Relaxed structures: PuPb2

One point defect at a time was put into PuPb2: Pb interstitial; Pu interstitial; C interstitial. The perfect cell has 24 atoms. In each cell the atoms and the lattice relaxed.

PuPb2 (I41/amd), spin-polarized, relaxed in PBEsol:
{"group": "I4_1/amd", "origin": 2, "cell": {"a": 4.704, "c": 29.315}, "sites": [["Pb", "8e", 0, 0.25, 0.1242], ["Pb", "8e", 0, 0.25, 0.7886], ["Pu", "8e", 0, 0.25, 0.2964]]}

A neutral Pb interstitial in PuPb2 (I41/amd), 24-atom cell, spin-polarized, relaxed in PBEsol (doubtful: the result may have an error that comes from the set-up or the analysis):
{"group": "P-1", "cell": {"a": 6.654, "b": 6.654, "c": 16.339, "alpha": 95.72, "beta": 95.71, "gamma": 91.29}, "sites": [["Pb", "1h", 0.5, 0.5, 0.5], ["Pb", "2i", 0.0681, 0.5678, 0.7721], ["Pb", "2i", 0.0687, 0.0686, 0.775], ["Pb", "2i", 0.1428, 0.6417, 0.0688], ["Pb", "2i", 0.2085, 0.7337, 0.3837], ["Pb", "2i", 0.2665, 0.7913, 0.6164], ["Pb", "2i", 0.3583, 0.8572, 0.9312], ["Pb", "2i", 0.432, 0.932, 0.2279], ["Pb", "2i", 0.4325, 0.4327, 0.2301], ["Pu", "2i", 0.1477, 0.1478, 0.0854], ["Pu", "2i", 0.2148, 0.215, 0.3671], ["Pu", "2i", 0.2812, 0.281, 0.6327], ["Pu", "2i", 0.3549, 0.3548, 0.9144]]}

A neutral Pu interstitial in PuPb2 (I41/amd), 24-atom cell, spin-polarized, relaxed in PBEsol (doubtful: the result may have an error that comes from the set-up or the analysis):
25
Lattice="-4.7118 4.7325 -0.3702 -4.7117 -4.7327 -0.3694 3.491 2.3659 15.9218" pbc="T T T"
Pb -6.829 0 -0.397
Pb -4.469 -2.366 -0.254
Pb -4.469 2.366 -0.259
Pb -2.115 0 -0.028
Pu -4.649 0.002 2.036
Pb -2.312 -2.366 2.446
Pu 0.063 -0.002 2.413
Pb -2.309 2.366 2.446
Pb -7.199 0 4.341
Pu -4.857 -2.367 4.687
Pb -2.49 0 4.711
Pu -4.856 2.368 4.677
Pb -2.68 -2.367 7.129
Pb -2.676 2.365 7.129
Pb -5.059 -0.286 7.264
Pb -0.348 0.286 7.638
Pu -5.185 2.365 8.867
Pu -3.044 -2.367 10.519
Pu -2.845 2.366 10.535
Pb -0.61 0.098 10.985
Pb -0.61 4.633 10.986
Pb -3.141 -0.001 13.017
Pu -5.511 2.367 13.028
Pb -3.139 4.732 13.017
Pu -0.798 2.365 13.38

A neutral C interstitial in PuPb2 (I41/amd), 24-atom cell, spin-polarized, relaxed in PBEsol:
25
Lattice="-4.7065 4.662 0.0002 -4.7059 -4.6615 -0.0001 2.353 2.3303 14.987" pbc="T T T"
Pb -2.353 0 0.006
Pb -7.059 0.001 0.1
Pu -4.691 0 2.311
Pu -0.016 0.001 2.311
Pb -7.056 2.325 2.544
Pb -2.356 2.338 2.544
Pb -7.059 0 4.815
Pb -2.353 0 4.825
Pu -4.706 -2.331 5.021
Pu -4.706 2.331 5.05
Pb -2.367 -2.332 7.334
Pb -2.339 2.332 7.334
Pb -4.704 -0.012 7.38
Pb -0.002 0.012 7.38
Pu -4.706 2.331 9.611
Pu 0 2.331 9.677
Pb -2.353 0 9.97
Pb -2.354 4.662 9.971
C -4.706 2.329 11.83
Pb -4.706 -0.225 12.335
Pb 0 0.225 12.336
Pu -6.837 2.331 12.599
Pu -2.575 2.33 12.599
Pb -2.354 0 14.906
Pb -2.353 4.662 14.906
